Computed properties of CaScRuH6 (F-43m)

This crystal was built from CaEuRuH6 (F-43m) by replacing Eu by Sc.

Structure relaxed by PBE in the program VASP. Relaxed separately: the machine-learned potential MACE-MPA-0.

Computing times, on virtual CPUs of a shared server
Method | k-points | One run
PBE (VASP) | 8×8×8 | 62 s on 1 CPU
r2SCAN (VASP) | 8×8×8 | 2.5 min on 1 CPU
MACE-MPA-0 | n/a | 1.3 s on 1 CPU
One run is the wall time to compute the 9-atom cell from scratch, at fixed geometry with those k-points, plus any analysis of its bands, orbitals and charges, which differs between methods.

The density of states is a broadened average over interpolated bands, and can be 20% or more from the value at the Fermi level itself.

data_CaScRuH6
_symmetry_space_group_name_H-M 'F-43m'
_symmetry_Int_Tables_number 216
_cell_length_a 6.954
_cell_length_b 6.954
_cell_length_c 6.954
_cell_angle_alpha 90
_cell_angle_beta 90
_cell_angle_gamma 90
loop_
_atom_site_label
_atom_site_fract_x
_atom_site_fract_y
_atom_site_fract_z
H1 0 0 0.2481
Ca1 0.25 0.25 0.25
Ru1 0 0 0
Sc1 0.25 0.25 0.75

Property | PBE | MACE-MPA-0
Formation energy (eV/atom) | −0.477 | −0.602
Volume per atom (Å³) | 9.34 | 9.42
Bulk modulus (GPa) | n/a | 85
Density of states at E_F (states/eV per atom) | 0.45 | n/a

It has no band gap in PBE, and the states at the Fermi level are mainly Sc d and Ru d.

At 0 K, MACE-MPA-0 finds no imaginary vibration in a supercell of 72 atoms.